Relaxed structures: TiGeO4

In TiGeO4, one Ti atom in 4 was replaced by V, Zr or Nb. All runs used one cell of 24 atoms, in which the atoms and the lattice relaxed.

TiGeO4 (C2/c), relaxed in r2SCAN (VASP):
{"group": "C2/c", "cell": {"a": 6.649, "b": 10.292, "c": 4.704, "beta": 134.97}, "sites": [["Ge", "4e", 0, 0.3752, 0.75], ["O", "8f", 0.1924, 0.2942, 0.6695], ["O", "8f", 0.227, 0.0441, 0.7844], ["Ti", "4e", 0, 0.1251, 0.25]]}

TiGeO4 (started in C2/c), relaxed in PBEsol (GPAW) (doubtful: it relaxed to a cell whose proportions differ from the given one's by over 8%):
{"group": "I4_1/a", "origin": 2, "cell": {"a": 4.712, "c": 10.21}, "sites": [["Ge", "4b", 0, 0.25, 0.625], ["O", "16f", 0.1945, 0.0239, 0.2917], ["Ti", "4a", 0, 0.25, 0.125]]}

V substituting for Ti in TiGeO4 (C2/c), 1 in 4, spin-polarized, relaxed in r2SCAN (VASP):
24
Lattice="-2.3632 2.3594 -5.0729 2.3632 -2.3594 -5.0729 -4.6986 -4.6908 0" pbc="T T T"
Ge 0 0 -10.128
O -3.408 -3.234 -8.441
O -1.291 -1.457 -8.441
Ti -2.351 -4.683 -7.603
Ti -2.348 -0.008 -7.603
O -0.87 -3.638 -6.804
O -3.829 -1.053 -6.804
O -5.571 -3.634 -6.732
O 0.873 -1.057 -6.732
O -3.218 -3.652 -5.912
O -1.481 -1.039 -5.912
Ge -2.349 -2.345 -5.08
V 0 0 -5.064
O -1.052 -3.238 -4.256
O -3.647 -1.453 -4.256
O -5.794 -3.24 -4.199
O 1.095 -1.451 -4.199
O -3.662 -3.818 -3.389
O -1.037 -0.872 -3.389
Ge -2.359 -4.712 -2.559
Ge -2.339 0.021 -2.559
O -3.805 -3.416 -0.839
O -0.894 -1.275 -0.839
Ti -2.349 -2.345 -0.014

V substituting for Ti in TiGeO4 (C2/c), 1 in 4, spin-polarized, relaxed in PBEsol (GPAW) (doubtful: it relaxed to a cell whose proportions differ from the given one's by over 8%):
24
Lattice="-2.4195 2.3949 -5.0444 2.4195 -2.3949 -5.0444 -4.64 -4.5907 0" pbc="T T T"
Ge 0 0 -10.03
O -3.339 -3.208 -8.411
O -1.301 -1.383 -8.411
Ti -2.265 -4.605 -7.525
Ti -2.375 0.015 -7.525
O -0.793 -3.58 -6.766
O -3.847 -1.01 -6.766
O -5.536 -3.502 -6.653
O 0.896 -1.089 -6.653
O -3.147 -3.614 -5.881
O -1.494 -0.976 -5.881
V 0 0 -5.056
Ge -2.32 -2.295 -4.989
O -1.01 -3.257 -4.21
O -3.63 -1.334 -4.21
O -5.85 -3.221 -4.112
O 1.21 -1.37 -4.112
O -3.635 -3.672 -3.401
O -1.005 -0.919 -3.401
Ge -2.312 -4.681 -2.67
Ge -2.328 0.091 -2.67
O -3.762 -3.325 -0.848
O -0.878 -1.266 -0.848
Ti -2.32 -2.295 -0.036

Zr substituting for Ti in TiGeO4 (C2/c), 1 in 4, relaxed in r2SCAN (VASP):
24
Lattice="-2.3753 2.3742 -5.1884 2.3753 -2.3742 -5.1884 -4.7447 -4.7425 0" pbc="T T T"
O -3.426 -3.239 -8.604
O -1.319 -1.503 -8.604
Ti -2.371 -4.698 -7.783
Ti -2.373 -0.044 -7.783
O -0.873 -3.699 -6.976
O -3.871 -1.043 -6.976
O -5.677 -3.629 -6.938
O 0.932 -1.113 -6.938
O -3.223 -3.622 -6.088
O -1.522 -1.121 -6.088
Ge -2.372 -2.371 -5.176
Zr 0 0 -5.177
O -1.052 -3.266 -4.382
O -3.693 -1.476 -4.382
O -5.881 -3.229 -4.276
O 1.137 -1.514 -4.276
O -3.646 -3.804 -3.426
O -1.099 -0.938 -3.426
Ge -2.372 -4.739 -2.599
Ge -2.373 -0.004 -2.599
O -3.845 -3.433 -0.814
O -0.9 -1.31 -0.814
Ti -2.372 -2.371 -0.016
Ge 0 0 -0.005

Zr substituting for Ti in TiGeO4 (C2/c), 1 in 4, relaxed in PBEsol (GPAW) (doubtful: it relaxed to a cell whose proportions differ from the given one's by over 8%):
24
Lattice="-2.3761 2.3757 -5.1479 2.3761 -2.3757 -5.1479 -4.7512 -4.7503 0" pbc="T T T"
O -3.422 -3.255 -8.562
O -1.329 -1.495 -8.562
Ti -2.372 -4.709 -7.722
Ti -2.379 -0.042 -7.722
O -0.886 -3.709 -6.896
O -5.699 -3.637 -6.859
O 0.948 -1.113 -6.859
O -3.865 -1.041 -6.896
O -3.247 -3.629 -6.062
O -1.504 -1.121 -6.062
Ge -2.376 -2.375 -5.133
Zr 0 0 -5.136
O -1.048 -3.28 -4.323
O -3.703 -1.47 -4.323
O -5.885 -3.251 -4.223
O 1.134 -1.499 -4.223
O -3.65 -3.799 -3.422
O -1.102 -0.951 -3.422
Ge -2.372 -4.749 -2.576
Ge -2.379 -0.002 -2.576
O -3.841 -3.43 -0.833
O -0.91 -1.32 -0.833
Ti -2.376 -2.375 -0.014
Ge 0 0 -0.015

Nb substituting for Ti in TiGeO4 (C2/c), 1 in 4, spin-polarized, relaxed in r2SCAN (VASP):
24
Lattice="-2.3725 2.3727 -5.1268 2.3725 -2.3727 -5.1268 -4.7487 -4.749 0" pbc="T T T"
Ti -2.374 -2.375 -10.244
O -3.453 -3.26 -8.543
O -1.295 -1.489 -8.543
Ge -4.733 -2.376 -7.694
Ge -0.016 -2.373 -7.694
O -5.615 -3.677 -6.845
O -0.876 -3.652 -6.818
O -3.872 -1.097 -6.818
O 0.866 -1.072 -6.845
O -3.249 -3.672 -5.952
O -1.5 -1.077 -5.952
Ge -2.374 -2.375 -5.09
Nb 0 0 -5.134
O -5.818 -3.251 -4.316
O -1.079 -3.252 -4.26
O -3.669 -1.497 -4.26
O 1.069 -1.499 -4.316
O -3.673 -3.895 -3.423
O -1.076 -0.854 -3.423
Ti -4.715 -2.351 -2.561
Ti -0.033 -2.398 -2.561
O -3.87 -3.435 -0.852
O -0.878 -1.314 -0.852
Ge 0 0 -0.05

Nb substituting for Ti in TiGeO4 (C2/c), 1 in 4, spin-polarized, relaxed in PBEsol (GPAW) (doubtful: it relaxed to a cell whose proportions differ from the given one's by over 8%):
24
Lattice="-2.3739 2.3745 -5.0921 2.3739 -2.3745 -5.0921 -4.7532 -4.7544 0" pbc="T T T"
Ti -2.377 -2.377 -10.175
O -3.447 -3.279 -8.5
O -1.306 -1.475 -8.5
Ge -4.737 -2.376 -7.639
Ge -0.016 -2.378 -7.639
O -5.636 -3.691 -6.784
O -0.897 -3.669 -6.757
O -3.856 -1.086 -6.757
O 0.883 -1.063 -6.784
O -3.262 -3.679 -5.943
O -1.491 -1.076 -5.943
Ge -2.377 -2.377 -5.063
Nb 0 0 -5.099
O -5.818 -3.261 -4.255
O 1.065 -1.493 -4.255
O -1.081 -3.269 -4.206
O -3.672 -1.486 -4.206
O -3.686 -3.881 -3.415
O -1.067 -0.873 -3.415
Ti -4.724 -2.357 -2.545
Ti -0.029 -2.398 -2.545
O -3.861 -3.441 -0.873
O -0.893 -1.313 -0.873
Ge 0 0 -0.041
